Relaxed structures: LiZn3

The amount of Ag in LiZn3 was varied, by putting it in place of one Zn atom in cells of 24, 16 and 8 atoms. In each cell the atoms and the lattice relaxed.

LiZn3 (P63/mmc), relaxed in LDA (SIESTA):
{"group": "P6_3/mmc", "cell": {"a": 5.233, "c": 4.194}, "sites": [["Li", "2d", "1/3", "2/3", 0.75], ["Zn", "6h", 0.1673, 0.3347, 0.25]]}

Ag substituting for Zn in LiZn3 (P63/mmc), 5.56% Ag, relaxed in r2SCAN (VASP):
24
Lattice="5.4592 0.01 4.335 -2.7227 4.7159 4.3371 -2.7382 -4.7228 4.335" pbc="T T T"
Zn 0.014 -1.588 3.22
Zn -1.365 0.802 3.225
Zn 1.367 0.789 3.254
Zn -2.743 -3.168 5.414
Li -0.021 -3.149 5.432
Ag -1.384 -0.798 5.42
Zn 1.378 -0.779 5.417
Zn 4.089 -0.785 5.411
Li -2.739 1.559 5.407
Zn 0.013 1.585 5.422
Li 2.743 1.585 5.42
Zn -1.353 3.922 5.417
Zn 1.357 -3.929 7.585
Li -2.733 -1.584 7.6
Zn 0.011 -1.58 7.614
Li 2.719 -1.563 7.575
Zn -4.084 0.788 7.588
Zn -1.37 0.809 7.619
Zn 1.365 0.792 7.585
Li 0.019 3.157 7.588
Zn 2.734 3.152 7.59
Zn -1.375 -0.786 9.763
Zn 1.343 -0.779 9.76
Zn -0.004 1.585 9.759

Ag substituting for Zn in LiZn3 (P63/mmc), 5.56% Ag, relaxed in PBEsol (GPAW):
24
Lattice="5.4243 0.008 4.3201 -2.7059 4.6867 4.3209 -2.7191 -4.6936 4.3201" pbc="T T T"
Zn 0.013 -1.57 3.214
Zn -1.361 0.798 3.216
Zn 1.358 0.785 3.241
Zn -2.726 -3.152 5.396
Li -0.011 -3.133 5.405
Ag -1.371 -0.791 5.4
Zn 1.372 -0.773 5.401
Zn 4.063 -0.781 5.391
Li -2.719 1.558 5.396
Zn 0.016 1.576 5.4
Li 2.718 1.57 5.4
Zn -1.341 3.895 5.397
Zn 1.346 -3.907 7.557
Li -2.718 -1.567 7.563
Zn 0.01 -1.576 7.585
Li 2.708 -1.561 7.558
Zn -4.059 0.782 7.561
Zn -1.354 0.798 7.587
Zn 1.358 0.785 7.56
Li 0.011 3.132 7.561
Zn 2.713 3.129 7.564
Zn -1.364 -0.783 9.73
Zn 1.331 -0.776 9.725
Zn -0.004 1.579 9.724

Ag substituting for Zn in LiZn3 (P63/mmc), 5.56% Ag, relaxed in LDA (SIESTA):
24
Lattice="5.2622 0.0106 4.2202 -2.6228 4.5428 4.2212 -2.6402 -4.5519 4.2202" pbc="T T T"
Zn 0.021 -1.521 3.132
Zn -1.321 0.779 3.134
Zn 1.315 0.765 3.163
Zn -2.652 -3.073 5.267
Li -0.007 -3.044 5.282
Ag -1.338 -0.772 5.276
Zn 3.94 -0.761 5.27
Zn 1.345 -0.747 5.276
Li -2.64 1.517 5.269
Zn 0.025 1.539 5.275
Li 2.639 1.525 5.276
Zn -1.3 3.779 5.269
Zn 1.304 -3.794 7.382
Li -2.646 -1.521 7.392
Zn 0.013 -1.532 7.418
Li 2.622 -1.519 7.38
Zn -3.928 0.762 7.386
Zn -1.308 0.78 7.419
Zn 1.319 0.758 7.388
Li 0.014 3.037 7.386
Zn 2.628 3.038 7.39
Zn -1.33 -0.758 9.501
Zn 1.274 -0.748 9.504
Zn -0.001 1.529 9.503

Ag substituting for Zn in LiZn3 (P63/mmc), 8.33% Ag, relaxed in r2SCAN (VASP):
16
Lattice="5.4616 0.0075 0 -2.7244 4.7187 0 0 0 8.7095" pbc="T T T"
Zn -0.007 1.57 1.089
Li 2.732 1.577 1.089
Zn -1.368 3.928 1.089
Ag 1.348 3.924 1.089
Zn 1.374 0.793 3.266
Zn 4.093 0.81 3.294
Li 0.004 3.148 3.286
Zn 2.748 3.14 3.294
Zn 0.007 1.585 5.443
Li 2.73 1.576 5.443
Zn -1.348 3.932 5.443
Zn 1.367 3.935 5.443
Zn 1.374 0.793 7.621
Zn 4.093 0.81 7.593
Li 0.004 3.148 7.6
Zn 2.748 3.14 7.593

Ag substituting for Zn in LiZn3 (P63/mmc), 8.33% Ag, relaxed in PBEsol (GPAW):
16
Lattice="5.4289 0.0095 0 -2.7063 4.6874 0 0 0 8.6693" pbc="T T T"
Zn -0.007 1.56 1.084
Li 2.712 1.565 1.084
Zn -1.359 3.901 1.084
Ag 1.346 3.902 1.084
Zn 1.365 0.788 3.254
Zn 4.07 0.805 3.276
Li 0.008 3.13 3.264
Zn 2.732 3.122 3.276
Zn 0.005 1.574 5.418
Li 2.715 1.567 5.418
Zn -1.34 3.905 5.418
Zn 1.36 3.91 5.418
Zn 1.365 0.788 7.583
Zn 4.07 0.805 7.561
Li 0.008 3.13 7.573
Zn 2.732 3.122 7.561

Ag substituting for Zn in LiZn3 (P63/mmc), 8.33% Ag, relaxed in LDA (SIESTA):
16
Lattice="5.2777 0.017 0 -2.6241 4.5451 0 0 0 8.4739" pbc="T T T"
Zn -0.013 1.508 1.059
Li 2.638 1.523 1.059
Zn -1.325 3.78 1.059
Ag 1.301 3.781 1.059
Zn 1.329 0.767 3.171
Zn 3.961 0.792 3.213
Li 0.012 3.037 3.2
Zn 2.666 3.034 3.213
Zn 0.013 1.528 5.296
Li 2.64 1.524 5.296
Zn -1.294 3.792 5.296
Zn 1.332 3.799 5.296
Zn 1.329 0.767 7.421
Zn 3.961 0.792 7.38
Li 0.012 3.037 7.392
Zn 2.666 3.034 7.38

Ag substituting for Zn in LiZn3 (P63/mmc), 16.7% Ag, relaxed in r2SCAN (VASP):
8
Lattice="0 0 4.3818 5.4969 0.0193 0 -2.7317 4.7314 0" pbc="T T T"
Zn 0.001 1.572 1.095
Li 2.741 1.582 1.095
Zn -1.369 3.947 1.095
Ag 1.37 3.945 1.095
Zn 1.376 0.794 3.286
Zn 4.132 0.841 3.286
Li 0.016 3.163 3.286
Zn 2.795 3.158 3.286

Ag substituting for Zn in LiZn3 (P63/mmc), 16.7% Ag, relaxed in PBEsol (GPAW):
8
Lattice="0 0 4.3634 5.458 0.0163 0 -2.7149 4.7023 0" pbc="T T T"
Zn -0.001 1.562 1.091
Li 2.723 1.572 1.091
Zn -1.362 3.921 1.091
Ag 1.359 3.92 1.091
Zn 1.368 0.79 3.273
Zn 4.102 0.828 3.273
Li 0.015 3.144 3.273
Zn 2.768 3.138 3.273

Ag substituting for Zn in LiZn3 (P63/mmc), 16.7% Ag, relaxed in LDA (SIESTA):
8
Lattice="0 0 4.2685 5.3158 0.0214 0 -2.6394 4.5715 0" pbc="T T T"
Zn 0.001 1.519 1.067
Li 2.653 1.532 1.067
Zn -1.323 3.813 1.067
Ag 1.322 3.811 1.067
Zn 1.332 0.769 3.201
Zn 3.998 0.821 3.201
Li 0.013 3.055 3.201
Zn 2.71 3.052 3.201
